LaMnSi2O7 (Cmme)

The starting structure is that of GdMnGe2O7 (Cmme), with Gd replaced by La, and Ge replaced by Si.

VASP relaxed the atoms and the lattice in PBE+U, with PBE PAW potentials (O, Si, Mn_pv, La), a 520 eV cutoff, Gaussian smearing of 0.05 eV, U = 3.9 eV on Mn d and 3×3×5 k-points along the computed cell's own vectors. r2SCAN was run once at that geometry, with no U, from the same starting spins. The spins are collinear and spin–orbit coupling is left out, so no moment has an orbital part. An atom's moment is the part within a sphere round it, so the atoms' moments needn't add up to the cell's. In a test, such moments on V to Ni lay typically 0.2 to 0.4 μB from measured ordered moments. In a test, a search of spin orders like the one below ended with antiparallel spins for three in four known antiferromagnets, and with parallel ones for seven in eight ferromagnets.

Computing times, on virtual CPUs of a shared Intel Xeon server
Method | k-points | Work | Runs | Total CPU time
PBE+U (VASP) | 3×3×5 | 1 cell of 22 atoms, relaxed | 4 | 45 min
r2SCAN (VASP) | 3×3×5 | 1 cell of 22 atoms, fixed geometry | 1 | 30 min
A total includes any relaxation, mostly from another method's geometry, and further runs for band edges, spin states, other properties or references, whose cells and meshes can differ.

The PBE+U formation energy is against the pure elements, each relaxed by the same method but with no U on Mn. It includes the fitted corrections of Wang et al. (2021) that the Materials Project uses: −0.687 eV for each O and −1.668 eV for each Mn. In a test on known compounds, such values lay typically 0.05 eV per atom from measured enthalpies, and over 0.18 in one case of ten. It doesn't show whether the crystal is stable against other compounds.

The crystal is orthorhombic (Cmme). Its 22-atom cell in fractional coordinates:
a, b, c = 8.128, 8.128, 4.571 Å; α, β, γ = 90°, 90°, 120.22°
O 0.25 0.75 0.3383
O 0.75 0.25 0.6617
O 0.3101 0.0106 0.754
O 0.1899 0.4894 0.754
O 0.4894 0.1899 0.246
O 0.0106 0.3101 0.246
O 0.4366 0.5634 0.285
O 0.0634 0.9366 0.285
O 0.9366 0.0634 0.715
O 0.5634 0.4366 0.715
O 0.5106 0.8101 0.754
O 0.9894 0.6899 0.754
O 0.6899 0.9894 0.246
O 0.8101 0.5106 0.246
Si 0.1468 0.8532 0.5282
Si 0.3532 0.6468 0.5282
Si 0.6468 0.3532 0.4718
Si 0.8532 0.1468 0.4718
Mn 0 0.5 0
Mn 0.5 0 0
La 0.75 0.75 0
La 0.25 0.25 0

Spin moments in μB, in the same order of atoms:
PBE+U: 0.00 0.00 0.01 −0.01 0.01 −0.01 0.00 0.00 0.00 0.00 0.01 −0.01 0.01 −0.01 0.00 0.00 0.00 0.00 3.86 −3.86 0.00 0.00
r2SCAN: 0.00 0.00 −0.01 0.01 −0.01 0.01 0.00 0.00 0.00 0.00 −0.01 0.01 −0.01 0.01 0.00 0.00 0.00 0.00 3.74 −3.74 0.00 0.00

Net spin moment of the 22-atom cell: PBE+U gives 0.00 μB, r2SCAN gives 0.00 μB
Formation energy: PBE+U gives −3.127 eV/atom
Volume: PBE+U gives 11.86 Å³ per atom

In PBE+U the state given has antiparallel spins that cancel, and a gap at the computed k-points. Its spins started with sizes of 5 μB on Mn. The crystal was first relaxed from a start with parallel spins, and one other pattern of signs was then tried at that geometry. That lay 5 meV per atom of Mn below the first state, so it was relaxed in its turn and is the one given. The first had parallel spins, with a net moment of 8.00 μB for this cell. So small a difference leaves the true order open. The relaxation kept the symmetry of the atoms and their starting spins. Any distortions of under 0.02 Å were then averaged out.